Orthorhombic GdPt2AgZn2 from first principles

The starting structure is that of ErAuCu4 (F-43m), with Er replaced by Gd and Cu replaced by equal parts of Pt and Zn and Au replaced by Ag in one ordered arrangement.

Method
VASP relaxed the cell in PBE, with PBE PAW potentials (Zn, Ag, Gd, Pt), a 500 eV cutoff, Gaussian smearing of 0.1 eV. A copy was also relaxed with the machine-learned potential PET-OMat-S.

Computing times, on virtual CPUs of a shared server
Method | k-points | One run
PBE (VASP) | 10×10×10 | 6.1 min on 16 CPUs
PET-OMat-S | n/a | under 1 s on 1 CPU
One run is the wall time to compute the 6-atom cell from scratch, at fixed geometry with those k-points, plus any analysis of its bands, orbitals and charges, which differs between methods.

The density of states is a broadened average over interpolated bands, and can be 20% or more from the value at the Fermi level itself. PBE: Without U the 4f levels lie too near the Fermi level. The spins were started parallel, and another order may lie lower.

Structure
data_GdPt2AgZn2
_symmetry_space_group_name_H-M 'Imm2'
_symmetry_Int_Tables_number 44
_cell_length_a 5.261
_cell_length_b 5.565
_cell_length_c 7.228
_cell_angle_alpha 90
_cell_angle_beta 90
_cell_angle_gamma 90
loop_
_atom_site_label
_atom_site_fract_x
_atom_site_fract_y
_atom_site_fract_z
Zn1 0.2508 0 0.3823
Ag1 0 0.5 0.2407
Gd1 0 0 0.9905
Pt1 0 0.2504 0.6271

Stability
At 0 K, PET-OMat-S finds no imaginary vibration in a supercell of 48 atoms.

Properties
Property | PBE | PET-OMat-S
Formation energy (eV/atom) | −0.688 | −0.694
Spin moment per atom (μB) | 1.18 | n/a
Volume per atom (Å³) | 17.63 | 17.58
Bulk modulus (GPa) | n/a | 113
Density of states at E_F (states/eV per atom) | 0.42 | n/a

It has no band gap in PBE.